Relaxed structures: BaPbO3

A uniaxial stress strained BaPbO3 along [100]. Positive strain is tensile. The atoms and the rest of the lattice relaxed, so that the only stress is the imposed one.

BaPbO3 (Imma), -0.5% uniaxial strain along [100], relaxed in r2SCAN (VASP):
{"group": "Imma", "cell": {"a": 6.022, "b": 8.554, "c": 6.138}, "sites": [["Ba", "4e", 0, 0.25, 0.4952], ["O", "4e", 0, 0.25, 0.9331], ["O", "8g", 0.25, 0.0376, 0.25], ["Pb", "4a", 0, 0, 0]]}

BaPbO3 (Imma), -0.5% uniaxial strain along [100], relaxed in PBEsol (VASP):
{"group": "Imma", "cell": {"a": 5.993, "b": 8.524, "c": 6.124}, "sites": [["Ba", "4e", 0, 0.25, 0.4933], ["O", "4e", 0, 0.25, 0.9256], ["O", "8g", 0.25, 0.0431, 0.25], ["Pb", "4a", 0, 0, 0]]}

BaPbO3 (Imma), +0.5% uniaxial strain along [100], relaxed in r2SCAN (VASP):
{"group": "Imma", "cell": {"a": 6.083, "b": 8.538, "c": 6.119}, "sites": [["Ba", "4e", 0, 0.25, 0.4946], ["O", "4e", 0, 0.25, 0.9332], ["O", "8g", 0.25, 0.0373, 0.25], ["Pb", "4a", 0, 0, 0]]}

BaPbO3 (Imma), +0.5% uniaxial strain along [100], relaxed in PBEsol (VASP):
{"group": "Imma", "cell": {"a": 6.054, "b": 8.508, "c": 6.105}, "sites": [["Ba", "4e", 0, 0.25, 0.4925], ["O", "4e", 0, 0.25, 0.9256], ["O", "8g", 0.25, 0.0428, 0.25], ["Pb", "4a", 0, 0, 0]]}

BaPbO3 (Imma), +1% uniaxial strain along [100], relaxed in r2SCAN (VASP):
{"group": "Imma", "cell": {"a": 6.113, "b": 8.53, "c": 6.11}, "sites": [["Ba", "4e", 0, 0.25, 0.4943], ["O", "4e", 0, 0.25, 0.9333], ["O", "8g", 0.25, 0.0371, 0.25], ["Pb", "4a", 0, 0, 0]]}

BaPbO3 (Imma), +1% uniaxial strain along [100], relaxed in PBEsol (VASP):
{"group": "Imma", "cell": {"a": 6.084, "b": 8.5, "c": 6.095}, "sites": [["Ba", "4e", 0, 0.25, 0.4921], ["O", "4e", 0, 0.25, 0.9257], ["O", "8g", 0.25, 0.0427, 0.25], ["Pb", "4a", 0, 0, 0]]}

BaPbO3 (Imma), +1% uniaxial strain along [100], other dimensions held, relaxed in r2SCAN (VASP):
{"group": "Imma", "cell": {"a": 6.113, "b": 8.547, "c": 6.128}, "sites": [["Ba", "4e", 0, 0.25, 0.4943], ["O", "4e", 0, 0.25, 0.9332], ["O", "8g", 0.25, 0.0373, 0.25], ["Pb", "4a", 0, 0, 0]]}

BaPbO3 (Imma), +1% uniaxial strain along [100], other dimensions held, relaxed in PBEsol (VASP):
{"group": "Imma", "cell": {"a": 6.084, "b": 8.516, "c": 6.114}, "sites": [["Ba", "4e", 0, 0.25, 0.4922], ["O", "4e", 0, 0.25, 0.9255], ["O", "8g", 0.25, 0.0429, 0.25], ["Pb", "4a", 0, 0, 0]]}
